Cr4Mg2CAs (P-3m1)

Cr4Mg2CAs was built from Cr4Zn2CN (P-3m1) by replacing N by As, then replacing Zn by Mg.

Structure relaxed by PBEsol in a DFT program. Relaxed separately: the hybrid HSE06 and the machine-learned potential PET-OMat-S.

Computing times, on virtual CPUs of a shared AMD EPYC server
Method | k-points | One run
PBEsol | 15×15×3 | 89 s on 1 CPU
r2SCAN | 15×15×3 | 85 s on 1 CPU
HSE06 | 12×12×3 | 52 s on 16 CPUs
HISS | 12×12×3 | 59 s on 16 CPUs
PET-OMat-S | n/a | under 1 s on 1 CPU
One run is the wall time to compute the 8-atom cell from scratch, at fixed geometry with those k-points, plus any analysis of its bands, orbitals and charges, which differs between methods.

The formation energy's elemental references include diamond-cubic C. HSE06 tends to make a metal's bands too wide and its moments too large, so a GGA is often nearer to measurement. The density of states is a broadened average over interpolated bands, and can be 20% or more from the value at the Fermi level itself. The spins were started parallel, and another order may lie lower.

Formation energy (eV/atom): PBEsol gives 0.241, PET-OMat-S gives 0.248
Spin moment per atom (μB): PBEsol gives 0.06, HSE06 gives 1.90
Volume per atom (Å³): PBEsol gives 13.07, PET-OMat-S gives 13.70
Bulk modulus (GPa): PBEsol gives 133, PET-OMat-S gives 57
Density of states at E_F (states/eV per atom): PBEsol gives 0.99, HSE06 gives 0.37

It has no band gap in PBEsol, and the states at the Fermi level are mainly Cr d. It has none in HSE06 or HISS either. PBEsol+DMFT in the program w2dynamics has no result, as its moments came out too far above those with which the cell was relaxed.

At 0 K, PBEsol finds no imaginary vibration at the zone centre, though PET-OMat-S finds a vibration that is very soft or unstable. In PBEsol it is unstable against its elements.

The crystal is trigonal (P-3m1). Its primitive cell in fractional coordinates:
a, b, c = 2.851, 2.851, 14.851 Å; α, β, γ = 90°, 90°, 120°
C 0 0 0
As 0 0 0.5
Cr 0.3333 0.6667 0.0686
Cr 0.6667 0.3333 0.9314
Cr 0.3333 0.6667 0.3784
Cr 0.6667 0.3333 0.6216
Mg 0.3333 0.6667 0.774
Mg 0.6667 0.3333 0.226